Sr3Sc3In2C2 (P-4m2)

Sr3Sc3In2C2 was modelled from Sr3Hf3In2C2 (P-4m2; itself made from Y3InC by substitution) by replacing Hf by Sc.

How was it computed?
VASP relaxed the cell in r2SCAN, with PBE PAW potentials (C, Sc_sv, Sr_sv, In_d), a 520 eV cutoff, Gaussian smearing of 0.1 eV. A copy was also relaxed with PBEsol (GPAW) and the machine-learned potential PET-OMat-S.

Computing times, on virtual CPUs of a shared Intel Xeon server
Method | k-points | One run
r2SCAN (VASP) | 6×6×3 | not given
PBEsol (GPAW) | 6×6×3 | 2.7 min on 4 CPUs
rSCAN (VASP) | 6×6×3 | not given
PET-OMat-S | n/a | under 1 s on 1 CPU
One run is the wall time to compute the 10-atom cell from scratch, at fixed geometry with those k-points, plus any analysis of its bands, orbitals and charges, which differs between methods.

A machine-learned potential finds that this structure, once disturbed, distorts and gains at least 28 meV per atom. The formation energy's elemental references include diamond-cubic C. The density of states is a broadened average over interpolated bands, and can be 20% or more from the value at the Fermi level itself.

What does the calculation predict?
Property | r2SCAN | PBEsol | PET-OMat-S
Formation energy (eV/atom) | −0.203 | −0.096 | −0.107
Volume per atom (Å³) | 24.67 | 23.74 | 24.84
Density of states at E_F (states/eV per atom) | 0.85 | 0.96 | n/a

It has no band gap in r2SCAN, and the states at the Fermi level are mainly Sc d and In p.

What is known of its stability?
At 0 K, PET-OMat-S finds it unstable, with imaginary vibration at the zone centre (down to 290i cm⁻¹).

Where are the atoms?
The crystal is tetragonal (P-4m2). Its primitive cell in POSCAR format:
Sr3Sc3In2C2
1.0
4.9116 0 0
0 4.9116 0
0 0 10.2284
C Sr In Sc
2 3 2 3
Direct
0.5 0.5 0.2132
0.5 0.5 0.7868
0 0.5 0.2528
0.5 0 0.7472
0.5 0.5 0.5
0 0 0
0 0 0.5
0.5 0 0.2178
0.5 0.5 0
0 0.5 0.7822